Relaxed structures: AlBNP

In AlBNP, every Al atom was replaced by Ga or In. Each began in the structure of AlBNP, and the atoms and the lattice relaxed within its symmetry.

AlBNP (Pm), unstable to distortion according to a learned potential, relaxed in PBE (VASP):
{"group": "Pm", "cell": {"a": 5.286, "b": 3.164, "c": 5.665, "beta": 91.13}, "sites": [["Al", "1a", 0.0341, 0, 0.6972], ["Al", "1b", 0.964, 0.5, 0.1103], ["B", "1a", 0.4722, 0, 0.3887], ["B", "1b", 0.5514, 0.5, 0.8056], ["N", "1a", 0.4116, 0, 0.6744], ["N", "1b", 0.8429, 0.5, 0.8018], ["P", "1a", 0.832, 0, 0.3475], ["P", "1b", 0.3917, 0.5, 0.1746]]}

GaBNP (Pm), unstable to distortion according to a learned potential, relaxed in PBE (VASP):
{"group": "Pm", "cell": {"a": 5.377, "b": 3.237, "c": 5.613, "beta": 90.38}, "sites": [["B", "1a", 0.4738, 0, 0.3884], ["B", "1b", 0.5493, 0.5, 0.8122], ["Ga", "1a", 0.0281, 0, 0.6872], ["Ga", "1b", 0.9804, 0.5, 0.1186], ["N", "1a", 0.4134, 0, 0.6731], ["N", "1b", 0.831, 0.5, 0.8046], ["P", "1a", 0.8279, 0, 0.3387], ["P", "1b", 0.3961, 0.5, 0.1773]]}

GaBNP (Pm), held on the lattice of AlBNP, relaxed in PBE (VASP):
{"group": "Pm", "cell": {"a": 5.286, "b": 3.164, "c": 5.665, "beta": 91.13}, "sites": [["B", "1a", 0.472, 0, 0.3897], ["B", "1b", 0.5468, 0.5, 0.8067], ["Ga", "1a", 0.0301, 0, 0.688], ["Ga", "1b", 0.9787, 0.5, 0.1162], ["N", "1a", 0.4151, 0, 0.6751], ["N", "1b", 0.8321, 0.5, 0.8045], ["P", "1a", 0.8286, 0, 0.3411], ["P", "1b", 0.3966, 0.5, 0.1788]]}
